Relaxed structures: SiP

Hydrostatic pressure was applied to SiP. The atoms and the lattice relaxed at each pressure.

SiP (R-3m), relaxed in optPBE-vdW (VASP):
{"group": "R-3m", "cell": {"a": 3.562, "c": 23.219}, "sites": [["P", "6c", 0, 0, 0.2394], ["Si", "6c", 0, 0, 0.0507]]}

SiP (R-3m), relaxed in PBEsol+D3(BJ) (VASP):
{"group": "R-3m", "cell": {"a": 3.483, "c": 21.353}, "sites": [["P", "6c", 0, 0, 0.2315], ["Si", "6c", 0, 0, 0.0543]]}

SiP (R-3m), relaxed in HSE06+D3(BJ) (VASP):
{"group": "R-3m", "cell": {"a": 3.485, "c": 21.807}, "sites": [["P", "6c", 0, 0, 0.235], ["Si", "6c", 0, 0, 0.053]]}

SiP (R-3m), at 1.5 GPa, relaxed in r2SCAN+D3(BJ) (VASP):
{"group": "R-3m", "cell": {"a": 3.498, "c": 22.008}, "sites": [["P", "6c", 0, 0, 0.236], ["Si", "6c", 0, 0, 0.0526]]}

SiP (R-3m), at 1.5 GPa, relaxed in rev-vdW-DF2 (Quantum ESPRESSO):
{"group": "R-3m", "cell": {"a": 3.522, "c": 21.955}, "sites": [["P", "6c", 0, 0, 0.2338], ["Si", "6c", 0, 0, 0.0532]]}

SiP (R-3m), at 1.5 GPa, relaxed in optPBE-vdW (VASP):
{"group": "R-3m", "cell": {"a": 3.542, "c": 22.435}, "sites": [["P", "6c", 0, 0, 0.2363], ["Si", "6c", 0, 0, 0.0522]]}

SiP (R-3m), at 1.5 GPa, relaxed in PBEsol+D3(BJ) (VASP):
{"group": "R-3m", "cell": {"a": 3.463, "c": 21.01}, "sites": [["P", "6c", 0, 0, 0.2299], ["Si", "6c", 0, 0, 0.055]]}

SiP (R-3m), at 1.5 GPa, relaxed in HSE06+D3(BJ) (VASP):
{"group": "R-3m", "cell": {"a": 3.467, "c": 21.373}, "sites": [["P", "6c", 0, 0, 0.2331], ["Si", "6c", 0, 0, 0.0539]]}

SiP (R-3m), at 1.5 GPa, relaxed in LDA (SIESTA):
{"group": "R-3m", "cell": {"a": 3.485, "c": 21.437}, "sites": [["P", "6c", 0, 0, 0.2316], ["Si", "6c", 0, 0, 0.0541]]}

SiP (R-3m), at 3 GPa, relaxed in r2SCAN+D3(BJ) (VASP):
{"group": "R-3m", "cell": {"a": 3.482, "c": 21.613}, "sites": [["P", "6c", 0, 0, 0.2344], ["Si", "6c", 0, 0, 0.0534]]}

SiP (R-3m), at 3 GPa, relaxed in rev-vdW-DF2 (Quantum ESPRESSO):
{"group": "R-3m", "cell": {"a": 3.503, "c": 21.571}, "sites": [["P", "6c", 0, 0, 0.2322], ["Si", "6c", 0, 0, 0.0539]]}

SiP (R-3m), at 3 GPa, relaxed in optPBE-vdW (VASP):
{"group": "R-3m", "cell": {"a": 3.523, "c": 21.959}, "sites": [["P", "6c", 0, 0, 0.2344], ["Si", "6c", 0, 0, 0.0531]]}

SiP (R-3m), at 3 GPa, relaxed in PBEsol+D3(BJ) (VASP):
{"group": "R-3m", "cell": {"a": 3.444, "c": 20.74}, "sites": [["P", "6c", 0, 0, 0.2286], ["Si", "6c", 0, 0, 0.0555]]}

SiP (R-3m), at 3 GPa, relaxed in HSE06+D3(BJ) (VASP):
{"group": "R-3m", "cell": {"a": 3.45, "c": 21.062}, "sites": [["P", "6c", 0, 0, 0.2318], ["Si", "6c", 0, 0, 0.0544]]}

SiP (R-3m), at 3 GPa, relaxed in LDA (SIESTA):
{"group": "R-3m", "cell": {"a": 3.466, "c": 21.082}, "sites": [["P", "6c", 0, 0, 0.2299], ["Si", "6c", 0, 0, 0.0548]]}

SiP (R-3m), at 4.5 GPa, relaxed in r2SCAN+D3(BJ) (VASP):
{"group": "R-3m", "cell": {"a": 3.466, "c": 21.307}, "sites": [["P", "6c", 0, 0, 0.2331], ["Si", "6c", 0, 0, 0.054]]}

SiP (R-3m), at 4.5 GPa, relaxed in rev-vdW-DF2 (Quantum ESPRESSO):
{"group": "R-3m", "cell": {"a": 3.486, "c": 21.237}, "sites": [["P", "6c", 0, 0, 0.2307], ["Si", "6c", 0, 0, 0.0546]]}

SiP (R-3m), at 4.5 GPa, relaxed in optPBE-vdW (VASP):
{"group": "R-3m", "cell": {"a": 3.506, "c": 21.613}, "sites": [["P", "6c", 0, 0, 0.233], ["Si", "6c", 0, 0, 0.0537]]}

SiP (R-3m), at 4.5 GPa, relaxed in PBEsol+D3(BJ) (VASP):
{"group": "R-3m", "cell": {"a": 3.426, "c": 20.567}, "sites": [["P", "6c", 0, 0, 0.2277], ["Si", "6c", 0, 0, 0.0557]]}

SiP (R-3m), at 4.5 GPa, relaxed in HSE06+D3(BJ) (VASP):
{"group": "R-3m", "cell": {"a": 3.432, "c": 20.945}, "sites": [["P", "6c", 0, 0, 0.2312], ["Si", "6c", 0, 0, 0.0546]]}

SiP (R-3m), at 4.5 GPa, relaxed in LDA (SIESTA):
{"group": "R-3m", "cell": {"a": 3.448, "c": 20.821}, "sites": [["P", "6c", 0, 0, 0.2287], ["Si", "6c", 0, 0, 0.0553]]}
